Relaxed structures: PtNiSi2

Films of PtNiSi2 with (110) faces were cut to different thicknesses. Each has the bulk's composition, and bare surfaces. The in-plane lattice was held at the bulk's, and all atoms relaxed.

The (110) surface of PtNiSi2 (P4mm), 4.6 Å film, relaxed in r2SCAN (VASP):
8
Lattice="4.8336 0 0 0 4.6496 0 0 0 15.3091" pbc="T T F"
Pt 1.583 2.325 6.351
Si 0.798 0 6.569
Ni 3.28 0 6.581
Si 4.006 2.325 6.574
Si 4.006 0 8.735
Si 0.798 2.325 8.74
Ni 3.28 2.325 8.728
Pt 1.583 0 8.958

The (110) surface of PtNiSi2 (P4mm), 6.9 Å film, relaxed in r2SCAN (VASP):
12
Lattice="4.8336 0 0 0 4.6496 0 0 0 17.6183" pbc="T T F"
Si 0.754 0 6.438
Pt 1.611 2.325 6.458
Si 4.026 2.325 6.529
Ni 3.272 0 6.634
Pt 1.601 0 8.809
Si 4.044 0 8.809
Si 0.75 2.325 8.809
Ni 3.28 2.325 8.809
Ni 3.272 0 10.984
Si 4.026 2.325 11.09
Si 0.754 0 11.18
Pt 1.611 2.325 11.16

The (110) surface of PtNiSi2 (P4mm), 9.2 Å film, relaxed in r2SCAN (VASP):
16
Lattice="4.8336 0 0 0 4.6496 0 0 0 19.9274" pbc="T T F"
Pt 1.59 2.325 6.376
Si 0.773 0 6.462
Si 3.992 2.325 6.519
Ni 3.25 0 6.599
Si 4.051 0 8.724
Si 0.753 2.325 8.674
Ni 3.307 2.325 8.841
Pt 1.619 0 8.91
Pt 1.619 2.325 11.018
Ni 3.307 0 11.086
Si 4.051 2.325 11.204
Si 0.753 0 11.253
Ni 3.25 2.325 13.328
Si 3.992 0 13.409
Si 0.773 2.325 13.465
Pt 1.59 0 13.552
